Crystal record: CaTlInPbI6 (R3)

This crystal was modelled from CaIn2PbBr6 (R3) by replacing 50% of the In by Tl in an ordered pattern, then replacing Br by I.

Structure relaxed by HSE06 in the program VASP. Relaxed separately: r2SCAN (VASP) and the machine-learned potential PET-OMat-S.

Computing times, on virtual CPUs of a shared AMD EPYC server
Method | k-points | One run
HSE06 (VASP) | 2×2×2 | 5.4 min on 6 CPUs
r2SCAN (VASP) | 4×4×4 | 5.8 min on 2 CPUs
SCAN (VASP) | 4×4×4 | 19 min on 1 CPU
TASK (VASP) | 4×4×4 | 42 min on 1 CPU
PET-OMat-S | n/a | under 1 s on 1 CPU
One run is the wall time to compute the 10-atom cell from scratch, at fixed geometry with those k-points, plus any analysis of its bands, orbitals and charges, which differs between methods. Semilocal runs correct the energies, forces and stresses of HSE06 (VASP) for a coarse k-mesh, and a single run's time leaves them out.

Spin-orbit coupling is left out of the properties listed below, though the crystal holds I, Pb and Tl. The formation energy's elemental references include the I2 molecule. The HSE06 k-mesh is coarse, which can put its gap about 0.05 eV off.

The crystal is trigonal (R3). Its primitive cell in POSCAR format:
CaTlInPbI6
1.0
4.257 2.4578 7.3081
-4.257 2.4578 7.3081
0 -4.9155 7.3081
Ca I Tl In Pb
1 6 1 1 1
Direct
0.9975 0.9975 0.9975
0.349 0.1379 0.7305
0.1379 0.7305 0.349
0.7305 0.349 0.1379
0.6422 0.8592 0.2247
0.8592 0.2247 0.6422
0.2247 0.6422 0.8592
0.7939 0.7939 0.7939
0.298 0.298 0.298
0.4992 0.4992 0.4992

Band gap (eV): HSE06 gives 3.23, r2SCAN gives 2.90
Formation energy (eV/atom): HSE06 gives −1.056, r2SCAN gives −1.153, PET-OMat-S gives −1.021
Volume per atom (Å³): HSE06 gives 45.88, r2SCAN gives 45.30, PET-OMat-S gives 46.36
Bulk modulus (GPa): PET-OMat-S gives 15

In HSE06 the gap is indirect; the valence edge is mainly I p and In s. The hybrid ωB97X in the program VASP has no result, as it failed a test of convergence.

At 0 K, PET-OMat-S finds no imaginary vibration in a supercell of 80 atoms.